CsSrH3 (Pm-3m)

This crystal was derived from CsCaH3 (Pm-3m) by replacing Ca by Sr.

How was it computed?
We optimised the atoms and lattice with plane-wave r2SCAN in VASP, keeping the symmetry. We then ran the hybrid HSE06+D3(BJ) (VASP) on the result. For comparison we relaxed it with PBEsol (Quantum ESPRESSO) and the machine-learned potential SevenNet-0.

Computing times, on virtual CPUs of a shared Intel Xeon server
Method | k-points | One run
r2SCAN (VASP) | 8×8×8 | not given
r2SCAN (GPAW) | 8×8×8 | 83 s on 2 CPUs
PBEsol (Quantum ESPRESSO) | 8×8×8 | not given
LAK (VASP) | 8×8×8 | not given
HSE06+D3(BJ) (VASP) | 5×5×5 | not given
SevenNet-0 | n/a | under 1 s on 1 CPU
One run is the wall time to compute the 5-atom cell from scratch, at fixed geometry with those k-points, plus any analysis of its bands, orbitals and charges, which differs between methods.

What does the calculation predict?
Property | r2SCAN | HSE06+D3(BJ) | PBEsol | SevenNet-0
Band gap (eV) | 3.25 | 3.86 | 2.53 | n/a
Formation energy (eV/atom) | −0.479 | n/a | −0.405 | −0.420
Volume per atom (Å³) | 23.04 | n/a | 22.08 | 23.68
Bulk modulus (GPa) | n/a | n/a | 21 | 21
Harmonic-mean electron mass (m_e) | 0.465 | n/a | 0.440 | n/a
Harmonic-mean hole mass (m_e) | 0.92 | n/a | 0.78 | n/a
Shear modulus (GPa) | n/a | n/a | 15 | 14
Debye temperature from elasticity (K) | n/a | n/a | 251 | 240
Highest TO phonon at Γ (cm⁻¹) | n/a | n/a | 1059 | 916

In r2SCAN the gap is direct; the valence edge is mainly H s; the conduction edge is mainly Sr d.

What is known of its stability?
At 0 K, PBEsol finds no imaginary vibration at the zone centre.

Where are the atoms?
The crystal is cubic, Pm-3m (No. 221), with a = 4.866 Å. Its sites are H 3c (0, 1/2, 1/2); Sr 1b (1/2, 1/2, 1/2); Cs 1a (0, 0, 0). Sr has 6 H at 2.43 Å.